Relaxed structures: SnSi7

The amount of Al in SnSi7 was varied, by putting it in place of one Si atom (site 7 of 7) in cells of 32 and 8 atoms. In each cell the atoms and the lattice relaxed.

SnSi7 (R3m), relaxed in SCAN (VASP):
{"group": "R3m", "cell": {"a": 3.935, "c": 38.736}, "sites": [["Si", "3a", 0, 0, 0.0625], ["Si", "3a", 0, 0, 0.1233], ["Si", "3a", 0, 0, 0.3158], ["Si", "3a", 0, 0, 0.3765], ["Si", "3a", 0, 0, 0.63], ["Si", "3a", 0, 0, 0.8093], ["Si", "3a", 0, 0, 0.8695], ["Sn", "3a", 0, 0, 0.563]]}

Al substituting for Si (site 7 of 7) in SnSi7 (R3m), 3.57% Al, relaxed in PBEsol (VASP):
{"group": "R3m", "cell": {"a": 7.855, "c": 39.074}, "sites": [["Al", "3a", 0, 0, 0.8689], ["Si", "3a", 0, 0, 0.1237], ["Si", "3a", 0, 0, 0.1843], ["Si", "3a", 0, 0, 0.377], ["Si", "3a", 0, 0, 0.4367], ["Si", "3a", 0, 0, 0.631], ["Si", "3a", 0, 0, 0.691], ["Si", "9b", 0.0001, 0.5, 0.3774], ["Si", "9b", 0.001, 0.5005, 0.4379], ["Si", "9b", 0.0017, 0.5008, 0.6316], ["Si", "9b", 0.0035, 0.5018, 0.1236], ["Si", "9b", 0.0045, 0.5023, 0.1838], ["Si", "9b", 0.1671, 0.3343, 0.0246], ["Si", "9b", 0.1682, 0.3364, 0.2024], ["Sn", "3a", 0, 0, 0.9359], ["Sn", "9b", 0.0014, 0.5007, 0.9358]]}

Al substituting for Si (site 7 of 7) in SnSi7 (R3m), 14.3% Al, relaxed in PBEsol (VASP):
8
Lattice="3.9202 0 0 -1.9601 3.395 0 0 -2.2633 13.3661" pbc="T T T"
Si 1.96 1.132 0.545
Al 0 2.263 1.503
Sn 0 2.263 4.183
Si 0 0 5.36
Si 0 0 7.694
Si 1.96 1.132 8.451
Si 1.96 1.132 10.809
Si 1.96 -1.132 11.578

Al substituting for Si (site 7 of 7) in SnSi7 (R3m), 14.3% Al, relaxed in SCAN (VASP):
8
Lattice="3.9224 0 0 -1.9612 3.3969 0 0 -2.2646 13.3568" pbc="T T T"
Si 1.961 1.132 0.541
Al 0 2.265 1.495
Sn 0 2.265 4.181
Si 0 0 5.363
Si 0 0 7.693
Si 1.961 1.132 8.446
Si 1.961 1.132 10.798
Si 1.961 -1.132 11.57
